Orthorhombic TiRuAl4 from first principles

TiRuAl4 was modelled from TiCuAl4 (Cccm; itself made from Al2Cu by substitution) by replacing Cu by Ru.

How was it computed?
r2SCAN: meta-GGA DFT (our DFT code), gave the structure
HSE06: hybrid DFT (our DFT code), relaxed for itself
PBEsol: plane-wave DFT (our DFT code), relaxed for itself

Computing times, on virtual CPUs of a shared AMD EPYC server
Method | k-points | One run
r2SCAN (our DFT code) | 8×8×9 | 44 s on 1 CPU
r2SCAN (VASP) | 8×8×9 | not given
PBEsol (our DFT code) | 8×8×9 | 28 s on 1 CPU
r2SCAN+SOC (our DFT code) | 8×8×9 | 68 s on 1 CPU
MS1 (VASP) | 8×8×9 | not given
HSE06 (our DFT code) | 7×7×7 | 32 s on 4 CPUs
HISS+SOC (our DFT code) | 7×7×7 | 89 s on 12 CPUs
PBEsol+DMFT (w2dynamics) | 8×8×8 | not given
One run is the wall time to compute the 6-atom cell from scratch, at fixed geometry with those k-points, plus any analysis of its bands, orbitals and charges, which differs between methods. DMFT's k-points and times are for primitive cells, which can have fewer atoms, and one run covers its bands and all the iterations of its loop.

HSE06 tends to make a metal's bands too wide and its moments too large, so a GGA is often nearer to measurement. The density of states is a broadened average over interpolated bands, and can be 20% or more from the value at the Fermi level itself.

What does the calculation predict?
Property | Method and value
Formation energy (eV/atom) | r2SCAN gives −0.299, HSE06 gives −0.365, PBEsol gives −0.234
Volume per atom (Å³) | r2SCAN gives 18.29, HSE06 gives 18.15, PBEsol gives 18.05
Bulk modulus (GPa) | PBEsol gives 109
Density of states at E_F (states/eV per atom) | r2SCAN gives 0.36, HSE06 gives 0.23, PBEsol gives 0.42
Shear modulus (GPa) | PBEsol gives 60

It has no band gap in r2SCAN, and the states at the Fermi level are mainly Ti d and Ru d. It has none in HSE06 or HISS+SOC either. The machine-learned potential SevenNet-l3i5 disagrees on the shear modulus, giving 42 GPa. Dynamical mean-field theory (PBEsol+DMFT in w2dynamics; U = 4.7 eV and J = 0.62 eV on Ru d; U = 3.7 eV and J = 0.57 eV on Ti d) describes the paramagnet at 600 K. Such results depend on U and J. The paramagnet is a Fermi liquid. It has a mass enhancement of 1.2 and no large unscreened d moment.

What is known of its stability?
At 0 K, PBEsol finds no imaginary vibration at the zone centre, though the machine-learned potential SevenNet-l3i5 finds it unstable, with imaginary vibration in a supercell of 48 atoms (down to 40i cm⁻¹).

Where are the atoms?
{"space_group": "Cmmm (No. 65)", "abc_angstrom": [5.453, 9.037, 4.453], "angles": [90, 90, 90], "sites": [["Al", "4g", 0.2586, 0, 0], ["Al", "4f", 0.25, 0.25, 0.5], ["Ti", "2d", 0, 0, 0.5], ["Ru", "2c", 0, 0.5, 0.5]]}